Crystal record: MgZr7 (Immm)

MgZr7 was derived from ScZr7 (Immm) by replacing Sc by Mg.

r2SCAN: meta-GGA DFT (VASP), gave the structure
PBEsol: plane-wave DFT (VASP), relaxed for itself
MACE-MPA-0: machine-learned potential, relaxed for itself

Computing times, on virtual CPUs of a shared Intel Xeon server
Method | k-points | One run
r2SCAN (VASP) | 12×12×12 | not given
r2SCAN (GPAW) | 12×12×12 | 57 min on 8 CPUs
PBEsol (VASP) | 12×12×12 | not given
MACE-MPA-0 | n/a | under 1 s on 1 CPU
One run is the wall time to compute the 8-atom cell from scratch, at fixed geometry with those k-points, plus any analysis of its bands, orbitals and charges, which differs between methods.

The density of states is a broadened average over interpolated bands, and can be 20% or more from the value at the Fermi level itself.

data_MgZr7
_symmetry_space_group_name_H-M 'Immm'
_symmetry_Int_Tables_number 71
_cell_length_a 3.127
_cell_length_b 9.887
_cell_length_c 12.056
_cell_angle_alpha 90
_cell_angle_beta 90
_cell_angle_gamma 90
loop_
_atom_site_label
_atom_site_fract_x
_atom_site_fract_y
_atom_site_fract_z
Mg1 0 0 0
Zr1 0 0.5 0
Zr2 0.5 0 0.2483
Zr3 0 0.2349 0.3693

At 0 K, MACE-MPA-0 finds no imaginary vibration in a supercell of 32 atoms.

Property | r2SCAN | PBEsol | MACE-MPA-0
Formation energy (eV/atom) | 0.017 | 0.015 | 0.035
Volume per atom (Å³) | 23.30 | 22.40 | 23.35
Bulk modulus (GPa) | n/a | n/a | 80
Density of states at E_F (states/eV per atom) | 0.79 | 0.90 | n/a

It has no band gap in r2SCAN, and the states at the Fermi level are mainly Zr d.